BaGdMn2O5 (P4/mmm)

The starting structure is that of BaHoFe2O5 (Pmma), with Ho replaced by Gd, and Fe replaced by Mn.

Method
VASP relaxed the atoms and the lattice in PBE+U, with PBE PAW potentials (O, Mn_pv, Ba_sv_GW, Gd), a 520 eV cutoff, Gaussian smearing of 0.05 eV, U = 3.9 eV on Mn d, U = 6 eV on Gd f and 3×6×3 k-points along the computed cell's own vectors. The spins are collinear and spin–orbit coupling is left out, so no moment has an orbital part. An atom's moment is the part within a sphere round it, so the atoms' moments needn't add up to the cell's. In a test, such moments on V to Ni lay typically 0.2 to 0.4 μB from measured ordered moments. In a test, a search of spin orders like the one below ended with antiparallel spins for three in four known antiferromagnets, and with parallel ones for seven in eight ferromagnets.

Computing times, on virtual CPUs of a shared server
Method | k-points | Work | Runs | Total CPU time
PBE+U (VASP) | 3×6×3 | 1 cell of 18 atoms, relaxed | 7 | 9.6 h
A total includes any relaxation, mostly from another method's geometry, and further runs for band edges, spin states, other properties or references, whose cells and meshes can differ.

The PBE+U formation energy is against the pure elements, each relaxed by the same method but with no U on Mn. It includes the fitted corrections of Wang et al. (2021) that the Materials Project uses: −0.687 eV for each O and −1.668 eV for each Mn. In a test on known compounds, such values lay typically 0.05 eV per atom from measured enthalpies, and over 0.18 in one case of ten. It doesn't show whether the crystal is stable against other compounds.

Results
Net spin moment of the 18-atom cell: PBE+U gives 4.00 μB
Formation energy: PBE+U gives −2.780 eV/atom
Volume: PBE+U gives 13.87 Å³ per atom

In PBE+U the state given has antiparallel spins that don't cancel, and no gap or one of under 0.1 eV. Its spins started with sizes of 5 μB on Mn and 7 μB on Gd. The crystal was first relaxed from a start with parallel spins, and two other patterns of signs were then tried at that geometry. The lower lay 3 meV per atom of Gd or Mn below the first state, so it was relaxed in its turn and is the one given. The first had parallel spins, with a net moment of 32.00 μB for this cell. So small a difference leaves the true order open. The relaxation kept the symmetry of the atoms and their starting spins. Any distortions of under 0.02 Å were then averaged out. The crystal started in the space group Pmma and ended in P4/mmm. That change may belong to this one state at 0 K, and need not be seen in a sample.

Structure
The crystal is tetragonal (P4/mmm). Its 18-atom cell in extended XYZ format, in Å:
18
Lattice="7.9735 0 0 0 3.9867 0 0 0 7.8531" pbc="T T T"
O 1.993 1.993 0
O 5.98 1.993 0
O 1.993 0 2.48
O 5.98 0 5.373
O 5.98 0 2.48
O 1.993 0 5.373
O 0 1.993 2.48
O 3.987 1.993 2.48
O 3.987 1.993 5.373
O 0 1.993 5.373
Mn 1.993 1.993 2.075
Mn 5.98 1.993 5.778
Mn 5.98 1.993 2.075
Mn 1.993 1.993 5.778
Ba 0 0 0
Ba 3.987 0 0
Gd 0 0 3.927
Gd 3.987 0 3.927

Spin moments in μB, in the same order of atoms:
PBE+U: 0.10 0.10 0.00 0.00 0.00 0.00 0.00 0.00 0.00 0.00 4.25 4.25 4.25 4.25 0.00 0.00 −6.82 −6.82